Relaxed structures: PbS

One point defect at a time was put into PbS: S vacancy; Pb vacancy; Li interstitial. The perfect cell has 32 atoms. Its lattice was held, and the atoms relaxed.

A neutral Li interstitial in PbS (Fm-3m), 32-atom cell, relaxed in PBE (VASP):
{"group": "I-43m", "cell": {"a": 12.012}, "sites": [["Li", "2a", 0, 0, 0], ["Pb", "8c", 0.1405, 0.1405, 0.1405], ["Pb", "24g", 0.1213, 0.1213, 0.6299], ["S", "8c", 0.1198, 0.1198, 0.8802], ["S", "24g", 0.1203, 0.372, 0.628]]}
